Relaxed structures: Nb3Pt

Superlattices of Nb3Pt and Ta3Pt were built with (111) interfaces. Each has n planes of Nb and then n of Ta, and n was varied. Each stands free: its atoms and lattice relaxed, so the two kinds of layer share one in-plane lattice. The two pure crystals are given unstrained, in the same structure.

Ta3Nb3Pt2 (R32), 1 + 1 superlattice, relaxed in r2SCAN (VASP):
{"group": "R32", "cell": {"a": 7.305, "c": 8.967}, "sites": [["Nb", "9e", 0, 0.2468, 0.5], ["Pt", "6c", 0, 0, 0.2434], ["Ta", "9d", 0, 0.7476, 0]]}

Ta3Nb3Pt2 (R32), 1 + 1 superlattice, relaxed in PBEsol (VASP):
{"group": "R32", "cell": {"a": 7.256, "c": 8.893}, "sites": [["Nb", "9e", 0, 0.2479, 0.5], ["Pt", "6c", 0, 0, 0.2452], ["Ta", "9d", 0, 0.748, 0]]}

Ta3Nb3Pt2 (R-3), 2 + 2 superlattice, relaxed in PBEsol (VASP):
{"group": "R-3", "cell": {"a": 7.253, "c": 17.783}, "sites": [["Nb", "18f", 0.0027, 0.7516, 0.3741], ["Pt", "3a", 0, 0, 0], ["Pt", "3b", 0, 0, 0.5], ["Pt", "6c", 0, 0, 0.248], ["Ta", "18f", 0.0025, 0.2511, 0.1245]]}
